Relaxed structures: Li2TaNbO6

A uniaxial stress strained Li2TaNbO6 along [0001]. Positive strain is tensile. The atoms and the rest of the lattice relaxed, so that the only stress is the imposed one.

Li2TaNbO6 (R3), -1.6% uniaxial strain along [0001], relaxed in PBE (VASP):
{"group": "R3", "cell": {"a": 5.211, "c": 13.736}, "sites": [["Li", "3a", 0, 0, 0.2802], ["Li", "3a", 0, 0, 0.7842], ["Nb", "3a", 0, 0, 0.0018], ["O", "9b", 0.0482, 0.7047, 0.5681], ["O", "9b", 0.0489, 0.3423, 0.0682], ["Ta", "3a", 0, 0, 0.5011]]}

Li2TaNbO6 (R3), -0.8% uniaxial strain along [0001], relaxed in PBE (VASP):
{"group": "R3", "cell": {"a": 5.2, "c": 13.848}, "sites": [["Li", "3a", 0, 0, 0.2151], ["Li", "3a", 0, 0, 0.7193], ["Nb", "3a", 0, 0, 0.9982], ["O", "9b", 0.0088, 0.3822, 0.2653], ["O", "9b", 0.0101, 0.6286, 0.7654], ["Ta", "3a", 0, 0, 0.499]]}

Li2TaNbO6 (R3), +0.8% uniaxial strain along [0001], relaxed in PBE (VASP):
{"group": "R3", "cell": {"a": 5.178, "c": 14.071}, "sites": [["Li", "3a", 0, 0, 0.2136], ["Li", "3a", 0, 0, 0.7183], ["Nb", "3a", 0, 0, 0.9982], ["O", "9b", 0.0085, 0.3822, 0.2656], ["O", "9b", 0.0098, 0.6286, 0.7659], ["Ta", "3a", 0, 0, 0.499]]}

Li2TaNbO6 (R3), +1.6% uniaxial strain along [0001], relaxed in PBE (VASP):
{"group": "R3", "cell": {"a": 5.168, "c": 14.183}, "sites": [["Li", "3a", 0, 0, 0.213], ["Li", "3a", 0, 0, 0.7179], ["Nb", "3a", 0, 0, 0.9981], ["O", "9b", 0.0084, 0.3821, 0.2658], ["O", "9b", 0.0097, 0.6286, 0.7661], ["Ta", "3a", 0, 0, 0.499]]}

Li2TaNbO6 (R3), +1.6% uniaxial strain along [0001], other dimensions held, relaxed in PBE (VASP):
{"group": "R3", "cell": {"a": 5.189, "c": 14.183}, "sites": [["Li", "3a", 0, 0, 0.2818], ["Li", "3a", 0, 0, 0.7872], ["Nb", "3a", 0, 0, 0.002], ["O", "9b", 0.0494, 0.7067, 0.5672], ["O", "9b", 0.0506, 0.3414, 0.0675], ["Ta", "3a", 0, 0, 0.5011]]}
